Computed properties of GdLaPt4 (F-43m)

The starting structure is that of GdPt2 (Fd-3m), with half of the Gd replaced by La in one ordered arrangement.

Method
VASP relaxed the cell in PBEsol, with PBE PAW potentials (La, Gd, Pt), a 500 eV cutoff, Gaussian smearing of 0.1 eV. That geometry also served for r2SCAN (VASP). A copy was also relaxed with the machine-learned potential PET-OMat-S.

Computing times, on virtual CPUs of a shared server
Method | k-points | One run
PBEsol (VASP) | 9×9×9 | 3.9 min on 16 CPUs
r2SCAN (VASP) | 9×9×9 | 11 min on 4 CPUs
PET-OMat-S | n/a | under 1 s on 1 CPU
One run is the wall time to compute the 6-atom cell from scratch, at fixed geometry with those k-points, plus any analysis of its bands, orbitals and charges, which differs between methods.

The density of states is a broadened average over interpolated bands, and can be 20% or more from the value at the Fermi level itself. The orbitals' densities at the program's own Fermi level add up to more than the PBEsol density of states. Two such values in three are over 10% too low, and some by half. PBEsol: Without U the 4f levels lie too near the Fermi level. r2SCAN: Without U the 4f levels lie too near the Fermi level. The spins were started parallel, and another order may lie lower.

Properties
Property | Method and value
Formation energy (eV/atom) | PBEsol gives −1.088, PET-OMat-S gives −1.087
Spin moment per atom (μB) | PBEsol gives 1.17, r2SCAN gives 1.18
Volume per atom (Å³) | PBEsol gives 18.89, PET-OMat-S gives 19.76
Bulk modulus (GPa) | PET-OMat-S gives 145
Density of states at E_F (states/eV per atom) | PBEsol gives 0.39, r2SCAN gives 0.32

It has no band gap in PBEsol, and the states at the Fermi level are mainly Pt d, Gd f and Pt p.

Stability
At 0 K, PET-OMat-S finds no imaginary vibration in a supercell of 48 atoms.

Structure
data_GdLaPt4
_symmetry_space_group_name_H-M 'F-43m'
_symmetry_Int_Tables_number 216
_cell_length_a 7.682
_cell_length_b 7.682
_cell_length_c 7.682
_cell_angle_alpha 90
_cell_angle_beta 90
_cell_angle_gamma 90
loop_
_atom_site_label
_atom_site_fract_x
_atom_site_fract_y
_atom_site_fract_z
La1 0 0 0
Gd1 0.25 0.25 0.75
Pt1 0.1246 0.1246 0.3754